Relaxed structures: MgHg3STe3

In MgHg3STe3, every Mg atom was replaced by Be, Ca or Cd. Each began in the structure of MgHg3STe3, and the atoms and the lattice relaxed within its symmetry.

MgHg3STe3 (Amm2), relaxed in N12 (VASP):
{"group": "Amm2", "cell": {"a": 4.519, "b": 9.009, "c": 12.684}, "sites": [["Hg", "2a", 0, 0, 0.7388], ["Hg", "4e", 0.5, 0.2338, 0.5069], ["Mg", "2a", 0, 0, 0.2485], ["S", "2b", 0.5, 0, 0.6261], ["Te", "2b", 0.5, 0, 0.1268], ["Te", "4d", 0, 0.2475, 0.3731]]}

MgHg3STe3 (Amm2), relaxed in SCAN (VASP):
{"group": "Amm2", "cell": {"a": 4.499, "b": 8.972, "c": 12.615}, "sites": [["Hg", "2a", 0, 0, 0.7417], ["Hg", "4e", 0.5, 0.234, 0.5061], ["Mg", "2a", 0, 0, 0.2475], ["S", "2b", 0.5, 0, 0.6261], ["Te", "2b", 0.5, 0, 0.124], ["Te", "4d", 0, 0.2486, 0.3742]]}

MgHg3STe3 (Amm2), relaxed in vdW-DF-cx (SIESTA):
{"group": "Amm2", "cell": {"a": 4.488, "b": 8.958, "c": 12.547}, "sites": [["Hg", "2a", 0, 0, 0.7346], ["Hg", "4e", 0.5, 0.232, 0.5072], ["Mg", "2a", 0, 0, 0.2508], ["S", "2b", 0.5, 0, 0.6267], ["Te", "2b", 0.5, 0, 0.1248], ["Te", "4d", 0, 0.2478, 0.8744]]}

BeHg3STe3 (Amm2), relaxed in PBEsol (VASP):
{"group": "Amm2", "cell": {"a": 4.317, "b": 8.675, "c": 12.318}, "sites": [["Be", "2a", 0, 0, 0.2508], ["Hg", "2a", 0, 0, 0.7388], ["Hg", "4e", 0.5, 0.2417, 0.5074], ["S", "2b", 0.5, 0, 0.6253], ["Te", "2b", 0.5, 0, 0.1448], ["Te", "4d", 0, 0.2297, 0.3627]]}

BeHg3STe3 (Amm2), relaxed in SCAN (VASP):
{"group": "Amm2", "cell": {"a": 4.324, "b": 8.667, "c": 12.298}, "sites": [["Be", "2a", 0, 0, 0.2513], ["Hg", "2a", 0, 0, 0.7406], ["Hg", "4e", 0.5, 0.2446, 0.5065], ["S", "2b", 0.5, 0, 0.6242], ["Te", "2b", 0.5, 0, 0.1437], ["Te", "4d", 0, 0.2311, 0.3635]]}

BeHg3STe3 (Amm2), relaxed in HSE06 (VASP):
{"group": "Amm2", "cell": {"a": 4.346, "b": 8.711, "c": 12.415}, "sites": [["Be", "2a", 0, 0, 0.2505], ["Hg", "2a", 0, 0, 0.7401], ["Hg", "4e", 0.5, 0.2415, 0.5068], ["S", "2b", 0.5, 0, 0.6259], ["Te", "2b", 0.5, 0, 0.1442], ["Te", "4d", 0, 0.2289, 0.3629]]}

CaHg3STe3 (Amm2), unstable to distortion according to a learned potential, relaxed in PBEsol (VASP):
{"group": "Amm2", "cell": {"a": 4.562, "b": 9.207, "c": 13.012}, "sites": [["Ca", "2a", 0, 0, 0.2501], ["Hg", "2a", 0, 0, 0.7387], ["Hg", "4e", 0.5, 0.2283, 0.5073], ["S", "2b", 0.5, 0, 0.6255], ["Te", "2b", 0.5, 0, 0.1093], ["Te", "4d", 0, 0.2369, 0.8809]]}

CaHg3STe3 (Amm2), unstable to distortion according to a learned potential, relaxed in N12 (VASP):
{"group": "Amm2", "cell": {"a": 4.615, "b": 9.23, "c": 13.07}, "sites": [["Ca", "2a", 0, 0, 0.2459], ["Hg", "2a", 0, 0, 0.7435], ["Hg", "4e", 0.5, 0.2277, 0.5072], ["S", "2b", 0.5, 0, 0.626], ["Te", "2b", 0.5, 0, 0.1092], ["Te", "4d", 0, 0.2422, 0.8805]]}

CaHg3STe3 (Amm2), unstable to distortion according to a learned potential, relaxed in SCAN (VASP):
{"group": "Amm2", "cell": {"a": 4.597, "b": 9.206, "c": 13.018}, "sites": [["Ca", "2a", 0, 0, 0.2463], ["Hg", "2a", 0, 0, 0.7442], ["Hg", "4e", 0.5, 0.2264, 0.5059], ["S", "2b", 0.5, 0, 0.6279], ["Te", "2b", 0.5, 0, 0.1059], ["Te", "4d", 0, 0.2398, 0.882]]}

CaHg3STe3 (Amm2), unstable to distortion according to a learned potential, relaxed in HSE06 (VASP):
{"group": "Amm2", "cell": {"a": 4.66, "b": 9.25, "c": 13.04}, "sites": [["Ca", "2a", 0, 0, 0.2383], ["Hg", "2a", 0, 0, 0.7532], ["Hg", "4e", 0.5, 0.2223, 0.5076], ["S", "2b", 0.5, 0, 0.6296], ["Te", "2b", 0.5, 0, 0.1019], ["Te", "4d", 0, 0.2479, 0.8809]]}

CdHg3STe3 (Amm2), relaxed in r2SCAN (VASP):
{"group": "Amm2", "cell": {"a": 4.542, "b": 9.098, "c": 12.801}, "sites": [["Cd", "2a", 0, 0, 0.249], ["Hg", "2a", 0, 0, 0.7388], ["Hg", "4e", 0.5, 0.2314, 0.5072], ["S", "2b", 0.5, 0, 0.6267], ["Te", "2b", 0.5, 0, 0.1217], ["Te", "4d", 0, 0.2494, 0.8747]]}

CdHg3STe3 (Amm2), relaxed in PBEsol (VASP):
{"group": "Amm2", "cell": {"a": 4.498, "b": 9.015, "c": 12.682}, "sites": [["Cd", "2a", 0, 0, 0.2494], ["Hg", "2a", 0, 0, 0.7382], ["Hg", "4e", 0.5, 0.2315, 0.5073], ["S", "2b", 0.5, 0, 0.6267], ["Te", "2b", 0.5, 0, 0.1217], ["Te", "4d", 0, 0.249, 0.8747]]}

CdHg3STe3 (Amm2), relaxed in N12 (VASP):
{"group": "Amm2", "cell": {"a": 4.529, "b": 9.067, "c": 12.761}, "sites": [["Cd", "2a", 0, 0, 0.2483], ["Hg", "2a", 0, 0, 0.7401], ["Hg", "4e", 0.5, 0.2316, 0.5072], ["S", "2b", 0.5, 0, 0.6264], ["Te", "2b", 0.5, 0, 0.1219], ["Te", "4d", 0, 0.2493, 0.3744]]}

CdHg3STe3 (Amm2), relaxed in SCAN (VASP):
{"group": "Amm2", "cell": {"a": 4.515, "b": 9.028, "c": 12.634}, "sites": [["Cd", "2a", 0, 0, 0.2469], ["Hg", "2a", 0, 0, 0.7431], ["Hg", "4e", 0.5, 0.2313, 0.5062], ["S", "2b", 0.5, 0, 0.6274], ["Te", "2b", 0.5, 0, 0.1193], ["Te", "4d", 0, 0.2497, 0.3754]]}

CdHg3STe3 (Amm2), relaxed in HSE06 (VASP):
{"group": "Amm2", "cell": {"a": 4.534, "b": 9.073, "c": 12.816}, "sites": [["Cd", "2a", 0, 0, 0.2489], ["Hg", "2a", 0, 0, 0.7391], ["Hg", "4e", 0.5, 0.2321, 0.5069], ["S", "2b", 0.5, 0, 0.6264], ["Te", "2b", 0.5, 0, 0.1218], ["Te", "4d", 0, 0.2492, 0.875]]}

CdHg3STe3 (Amm2), relaxed in vdW-DF-cx (SIESTA):
{"group": "Amm2", "cell": {"a": 4.475, "b": 8.998, "c": 12.603}, "sites": [["Cd", "2a", 0, 0, 0.2506], ["Hg", "2a", 0, 0, 0.7362], ["Hg", "4e", 0.5, 0.2303, 0.5077], ["S", "2b", 0.5, 0, 0.6272], ["Te", "2b", 0.5, 0, 0.121], ["Te", "4d", 0, 0.2475, 0.8748]]}

CdHg3STe3 (Amm2), held on the lattice of MgHg3STe3, relaxed in r2SCAN (VASP):
{"group": "Amm2", "cell": {"a": 4.535, "b": 9.047, "c": 12.724}, "sites": [["Cd", "2a", 0, 0, 0.2485], ["Hg", "2a", 0, 0, 0.7387], ["Hg", "4e", 0.5, 0.231, 0.507], ["S", "2b", 0.5, 0, 0.6274], ["Te", "2b", 0.5, 0, 0.1216], ["Te", "4d", 0, 0.2495, 0.8749]]}

CdHg3STe3 (Amm2), held on the lattice of MgHg3STe3, relaxed in PBEsol (VASP):
{"group": "Amm2", "cell": {"a": 4.498, "b": 8.98, "c": 12.627}, "sites": [["Cd", "2a", 0, 0, 0.249], ["Hg", "2a", 0, 0, 0.7381], ["Hg", "4e", 0.5, 0.2312, 0.5071], ["S", "2b", 0.5, 0, 0.6272], ["Te", "2b", 0.5, 0, 0.1217], ["Te", "4d", 0, 0.2491, 0.8749]]}

CdHg3STe3 (Amm2), held on the lattice of MgHg3STe3, relaxed in N12 (VASP):
{"group": "Amm2", "cell": {"a": 4.518, "b": 9.01, "c": 12.684}, "sites": [["Cd", "2a", 0, 0, 0.2498], ["Hg", "2a", 0, 0, 0.7378], ["Hg", "4e", 0.5, 0.2326, 0.5069], ["S", "2b", 0.5, 0, 0.626], ["Te", "2b", 0.5, 0, 0.1232], ["Te", "4d", 0, 0.249, 0.8747]]}

CdHg3STe3 (Amm2), held on the lattice of MgHg3STe3, relaxed in SCAN (VASP):
{"group": "Amm2", "cell": {"a": 4.505, "b": 8.977, "c": 12.593}, "sites": [["Cd", "2a", 0, 0, 0.2471], ["Hg", "2a", 0, 0, 0.7423], ["Hg", "4e", 0.5, 0.2316, 0.506], ["S", "2b", 0.5, 0, 0.6277], ["Te", "2b", 0.5, 0, 0.1197], ["Te", "4d", 0, 0.2499, 0.8756]]}

CdHg3STe3 (Amm2), held on the lattice of MgHg3STe3, relaxed in HSE06 (VASP):
{"group": "Amm2", "cell": {"a": 4.544, "b": 9.018, "c": 12.655}, "sites": [["Cd", "2a", 0, 0, 0.2486], ["Hg", "2a", 0, 0, 0.7393], ["Hg", "4e", 0.5, 0.2326, 0.5068], ["S", "2b", 0.5, 0, 0.626], ["Te", "2b", 0.5, 0, 0.1224], ["Te", "4d", 0, 0.2486, 0.8751]]}
